Relaxed structures: Ta2O5

Hydrostatic pressure was applied to Ta2O5. The atoms and the lattice relaxed at each pressure.

Ta2O5 (C2/c), relaxed in vdW-DF-cx (SIESTA):
{"group": "C2/c", "cell": {"a": 12.822, "b": 4.854, "c": 5.512, "beta": 104.21}, "sites": [["O", "4e", 0, 0.0942, 0.25], ["O", "8f", 0.1084, 0.4413, 0.9672], ["O", "8f", 0.2054, 0.0745, 0.6289], ["Ta", "8f", 0.1397, 0.245, 0.2641]]}

Ta2O5 (C2/c), at 2 GPa, relaxed in r2SCAN (VASP):
{"group": "C2/c", "cell": {"a": 12.804, "b": 4.847, "c": 5.517, "beta": 104.31}, "sites": [["O", "4e", 0, 0.0973, 0.25], ["O", "8f", 0.1088, 0.4425, 0.9686], ["O", "8f", 0.2052, 0.0725, 0.6276], ["Ta", "8f", 0.1397, 0.2458, 0.2636]]}

Ta2O5 (C2/c), at 2 GPa, relaxed in PBEsol (VASP):
{"group": "C2/c", "cell": {"a": 12.795, "b": 4.843, "c": 5.502, "beta": 104.23}, "sites": [["O", "4e", 0, 0.096, 0.75], ["O", "8f", 0.1092, 0.4441, 0.4707], ["O", "8f", 0.2055, 0.073, 0.1283], ["Ta", "8f", 0.14, 0.2446, 0.7659]]}

Ta2O5 (C2/c), at 2 GPa, relaxed in vdW-DF-cx (SIESTA):
{"group": "C2/c", "cell": {"a": 12.778, "b": 4.83, "c": 5.486, "beta": 104.7}, "sites": [["O", "4e", 0, 0.0891, 0.75], ["O", "8f", 0.107, 0.4387, 0.4611], ["O", "8f", 0.2056, 0.0761, 0.1292], ["Ta", "8f", 0.1391, 0.2446, 0.7615]]}

Ta2O5 (C2/c), at 4 GPa, relaxed in r2SCAN (VASP):
{"group": "C2/c", "cell": {"a": 12.764, "b": 4.825, "c": 5.493, "beta": 104.79}, "sites": [["O", "4e", 0, 0.0924, 0.75], ["O", "8f", 0.1075, 0.4402, 0.4629], ["O", "8f", 0.2055, 0.074, 0.1277], ["Ta", "8f", 0.1392, 0.2453, 0.7611]]}

Ta2O5 (C2/c), at 4 GPa, relaxed in PBEsol (VASP):
{"group": "C2/c", "cell": {"a": 12.754, "b": 4.819, "c": 5.476, "beta": 104.81}, "sites": [["O", "4e", 0, 0.0904, 0.75], ["O", "8f", 0.1077, 0.4413, 0.4638], ["O", "8f", 0.2058, 0.0747, 0.1284], ["Ta", "8f", 0.1393, 0.2441, 0.7628]]}

Ta2O5 (C2/c), at 4 GPa, relaxed in vdW-DF-cx (SIESTA):
{"group": "C2/c", "cell": {"a": 12.735, "b": 4.809, "c": 5.46, "beta": 105.22}, "sites": [["O", "4e", 0, 0.0844, 0.25], ["O", "8f", 0.1058, 0.4364, 0.9547], ["O", "8f", 0.2057, 0.0778, 0.6294], ["Ta", "8f", 0.1385, 0.2442, 0.2585]]}

Ta2O5 (C2/c), at 6 GPa, relaxed in vdW-DF-cx (SIESTA):
{"group": "C2/c", "cell": {"a": 12.694, "b": 4.791, "c": 5.436, "beta": 105.71}, "sites": [["O", "4e", 0, 0.0802, 0.75], ["O", "8f", 0.1047, 0.4345, 0.449], ["O", "8f", 0.2059, 0.0794, 0.1295], ["Ta", "8f", 0.138, 0.2438, 0.7557]]}
